Crystal record: Li2HgSiSTe3 (Cm)

Li2HgSiSTe3 was modelled from Cu2HgSiSTe3 (Cm) by replacing Cu by Li.

We optimised the atoms and lattice with plane-wave PBEsol in VASP, keeping the symmetry. We then ran TASK (GPAW) on the result. For comparison we relaxed it with the hybrid HSE06 (VASP).

Computing times, on virtual CPUs of a shared Intel Xeon server
Method | k-points | One run
PBEsol (VASP) | 5×5×4 | not given
TASK (GPAW) | 5×5×4 | 2.8 min on 2 CPUs
HSE06 (VASP) | 3×3×3 | not given
PBE0-1/3 (VASP) | 3×3×3 | not given
One run is the wall time to compute the 8-atom cell from scratch, at fixed geometry with those k-points, plus any analysis of its bands, orbitals and charges, which differs between methods. Semilocal runs correct the energies, forces and stresses of HSE06 (VASP) and PBE0-1/3 (VASP) for a coarse k-mesh, and a single run's time leaves them out.

Spin-orbit coupling is left out of the properties listed below, though the crystal holds Hg and Te. The formation energy's elemental references include the S8 molecule. TASK is a meta-GGA for band gaps, whose exchange depends strongly on the kinetic energy density, with LDA correlation. The HSE06 k-mesh is coarse, which can put its gap about 0.1 eV off.

The crystal is monoclinic, Cm (No. 8), with a = 8.375 Å, b = 8.608 Å, c = 7.221 Å, β = 123.9°. Its sites are Si 2a (0.995, 0, 0.545); S 2a (0.883, 0, 0.746); Li 4b (0.009, 0.215, 0.992); Te 2a (0.360, 0, 0.813), 4b (0.393, 0.276, 0.276); Hg 2a (0.482, 0, 0.518).

At 0 K, PBEsol finds no imaginary vibration at the zone centre.

Property | Method and value
Band gap (eV) | PBEsol gives 0.71, HSE06 gives 1.58, TASK gives 1.58
Formation energy (eV/atom) | PBEsol gives −0.528, HSE06 gives −0.646
Volume per atom (Å³) | PBEsol gives 27.00, HSE06 gives 27.78
Bulk modulus (GPa) | PBEsol gives 31
Harmonic-mean hole mass (m_e) | PBEsol gives 0.72, HSE06 gives 0.70
Shear modulus (GPa) | PBEsol gives 12

In PBEsol the gap is direct; the valence edge is mainly Te p. PBE0-1/3 typically makes a semiconductor's gap 1.1 eV too wide. The hybrid PBE0-1/3 in the program VASP disagrees on the band gap, giving 2.69 eV. The machine-learned potential SevenNet-0 has no result, as it relaxes the crystal to another structure.